Relaxed structures: Pd5InSe

In Pd5InSe, every In atom was replaced by Zn, Ga or Cd. Each began in the structure of Pd5InSe, and the atoms and the lattice relaxed within its symmetry.

Pd5GaSe (P4/mmm), relaxed in PBEsol:
{"group": "P4/mmm", "cell": {"a": 3.942, "c": 6.945}, "sites": [["Ga", "1c", 0.5, 0.5, 0], ["Pd", "1a", 0, 0, 0], ["Pd", "4i", 0, 0.5, 0.2705], ["Se", "1b", 0, 0, 0.5]]}

Pd5CdSe (P4/mmm), held on the lattice of Pd5InSe, relaxed in r2SCAN:
{"group": "P4/mmm", "cell": {"a": 4.047, "c": 7.072}, "sites": [["Cd", "1c", 0.5, 0.5, 0], ["Pd", "1a", 0, 0, 0], ["Pd", "4i", 0, 0.5, 0.2831], ["Se", "1b", 0, 0, 0.5]]}

Pd5CdSe (P4/mmm), held on the lattice of Pd5InSe, relaxed in PBEsol:
{"group": "P4/mmm", "cell": {"a": 4.007, "c": 7.022}, "sites": [["Cd", "1c", 0.5, 0.5, 0], ["Pd", "1a", 0, 0, 0], ["Pd", "4i", 0, 0.5, 0.2848], ["Se", "1b", 0, 0, 0.5]]}
